Tetragonal NiPtAl from first principles

NiPtAl was built from NiCuAl (I4mm; itself made from Cu by substitution) by replacing Cu by Pt.

Structure relaxed by PBEsol in our DFT code. Relaxed separately: the machine-learned potential PET-OMat-S.

Computing times, on virtual CPUs of a shared Intel Xeon (Granite Rapids) server
Method | k-points | One run
PBEsol (our DFT code) | 13×13×13 | 53 s on 1 CPU
r2SCAN (our DFT code) | 13×13×13 | 54 s on 1 CPU
PET-OMat-S | n/a | under 1 s on 1 CPU
One run is the wall time to compute the 3-atom cell from scratch, at fixed geometry with those k-points, plus any analysis of its bands, orbitals and charges, which differs between methods.

The properties listed below are for a state with no moment on Ni. The plasma energy is the unscreened one, from the bands' slopes on the Fermi surface, which was sampled on a fine grid of its own, and not on the k-mesh. It is not the plasmon's energy, which is shifted by transitions between bands. Among metals that have been measured, Drude fits to optical data mostly come within 10% of such values for simple and noble metals. They are up to about 40% lower for transition metals and their compounds, and lower still for strongly correlated ones. The mean over directions is a root mean square. Spin-orbit coupling can matter with Pt: in tests on metals with 5d elements, it lowered the plasma energy by 5% typically and 17% at most. The product ρλ of resistivity and mean free path follows from the Fermi surface alone, which was sampled on a fine grid of its own, and not on the k-mesh. It assumes one mean free path λ for all electrons, and gives neither ρ nor λ by itself. The smaller it is, the less resistivity a thin film's or wire's surfaces add. As a guide to real films it is rough: among metals that have been measured, fits to resistivity against thickness match it for some, and are larger for most, at times tenfold. The mean over directions is a harmonic one. Spin-orbit coupling can matter with Pt: in tests on W and Pt, it raised ρλ by 10 to 25%.

The crystal is tetragonal (I4mm). Its primitive cell in fractional coordinates:
a, b, c = 2.865, 2.865, 5.097 Å; α, β, γ = 106.32°, 73.68°, 90°
Al 0.6571 0.3429 0.6857
Ni 0.0152 0.9848 0.9697
Pt 0.3277 0.6723 0.3446

At 0 K, PBEsol finds an imaginary vibration in a supercell of 81 atoms, which may only come from too few k-points, though PBEsol in the program VASP finds no imaginary vibration at the zone centre.

Property | PBEsol | PET-OMat-S
Formation energy (eV/atom) | −0.639 | −0.641
Volume per atom (Å³) | 12.80 | 13.21
Drude plasma energy (mean over directions), in eV | 5.69 | n/a
Resistivity times mean free path, ρλ (mean over directions), in 10⁻¹⁶ Ω m² | 9.68 | n/a

It has no band gap in PBEsol, and the states at the Fermi level are mainly Ni d and Pt d. The force field EAM has no result, as it relaxes the parent to another structure.